Relaxed structures: Au7Ag3

In Au7Ag3, a fraction x of the Ag atoms was replaced by Cd. Every composition used one cell of 10 atoms with 3 of these sites, and the atoms and the lattice relaxed.

Au7Ag3 (C2/m), relaxed in N12 (VASP) (doubtful: the k-mesh, or the interpolation on it, may be too coarse):
{"group": "C2/m", "cell": {"a": 14.757, "b": 4.062, "c": 5.852, "beta": 100.56}, "sites": [["Ag", "2a", 0, 0, 0], ["Ag", "4i", 0.2004, 0, 0.6001], ["Au", "2c", 0, 0, 0.5], ["Au", "4i", 0.1001, 0.5, 0.7996], ["Au", "4i", 0.1003, 0.5, 0.3002], ["Au", "4i", 0.1997, 0, 0.1007]]}

Au7CdAg2 (C2/m), relaxed in PBEsol (VASP) (doubtful: the k-mesh, or the interpolation on it, may be too coarse):
{"group": "C2/m", "cell": {"a": 14.717, "b": 4.081, "c": 5.81, "beta": 101.4}, "sites": [["Ag", "4i", 0.2012, 0, 0.6004], ["Au", "2c", 0, 0, 0.5], ["Au", "4i", 0.1007, 0.5, 0.797], ["Au", "4i", 0.1013, 0.5, 0.3019], ["Au", "4i", 0.2002, 0, 0.0996], ["Cd", "2a", 0, 0, 0]]}

Au7CdAg2 (C2/m), relaxed in N12 (VASP) (doubtful: the k-mesh, or the interpolation on it, may be too coarse):
{"group": "C2/m", "cell": {"a": 14.83, "b": 4.113, "c": 5.855, "beta": 101.54}, "sites": [["Ag", "4i", 0.2011, 0, 0.6008], ["Au", "2c", 0, 0, 0.5], ["Au", "4i", 0.1009, 0.5, 0.7981], ["Au", "4i", 0.101, 0.5, 0.3025], ["Au", "4i", 0.2001, 0, 0.1002], ["Cd", "2a", 0, 0, 0]]}

Au7Cd2Ag (Cm), relaxed in PBEsol (VASP) (doubtful: the k-mesh, or the interpolation on it, may be too coarse):
{"group": "Cm", "cell": {"a": 14.968, "b": 4.039, "c": 5.837, "beta": 100.29}, "sites": [["Ag", "2a", 0.2994, 0.5, 0.3949], ["Au", "2a", 0.1, 0.5, 0.7994], ["Au", "2a", 0.1005, 0.5, 0.3002], ["Au", "2a", 0.2004, 0, 0.1007], ["Au", "2a", 0.3006, 0.5, 0.9015], ["Au", "2a", 0.3986, 0, 0.6967], ["Au", "2a", 0.4006, 0, 0.2043], ["Au", "2a", 0.4996, 0.5, 0.5014], ["Cd", "2a", 0.2015, 0, 0.6016], ["Cd", "2a", 0.4988, 0.5, 0.9993]]}

Au7Cd2Ag (Cm), relaxed in N12 (VASP) (doubtful: the k-mesh, or the interpolation on it, may be too coarse):
{"group": "Cm", "cell": {"a": 15.017, "b": 4.094, "c": 5.868, "beta": 100.25}, "sites": [["Ag", "2a", 0.2002, 0, 0.6057], ["Au", "2a", 0.0002, 0, 0.4984], ["Au", "2a", 0.1, 0.5, 0.7973], ["Au", "2a", 0.1011, 0.5, 0.3035], ["Au", "2a", 0.1996, 0, 0.1005], ["Au", "2a", 0.2998, 0.5, 0.8979], ["Au", "2a", 0.3997, 0, 0.699], ["Au", "2a", 0.3997, 0, 0.1994], ["Cd", "2a", 0.0011, 0, 0.0002], ["Cd", "2a", 0.2987, 0.5, 0.398]]}

Au7Cd3 (C2/m), relaxed in PBEsol (VASP) (doubtful: the k-mesh, or the interpolation on it, may be too coarse):
{"group": "C2/m", "cell": {"a": 14.991, "b": 4.154, "c": 5.798, "beta": 101.88}, "sites": [["Au", "2c", 0, 0, 0.5], ["Au", "4i", 0.0985, 0.5, 0.8021], ["Au", "4i", 0.1008, 0.5, 0.3038], ["Au", "4i", 0.2, 0, 0.1064], ["Cd", "2a", 0, 0, 0], ["Cd", "4i", 0.1984, 0, 0.6103]]}

Au7Cd3 (C2/m), relaxed in N12 (VASP) (doubtful: the k-mesh, or the interpolation on it, may be too coarse):
{"group": "C2/m", "cell": {"a": 15.041, "b": 4.204, "c": 5.827, "beta": 101.74}, "sites": [["Au", "2c", 0, 0, 0.5], ["Au", "4i", 0.0987, 0.5, 0.8028], ["Au", "4i", 0.1009, 0.5, 0.3036], ["Au", "4i", 0.2004, 0, 0.1079], ["Cd", "2a", 0, 0, 0], ["Cd", "4i", 0.1975, 0, 0.6102]]}
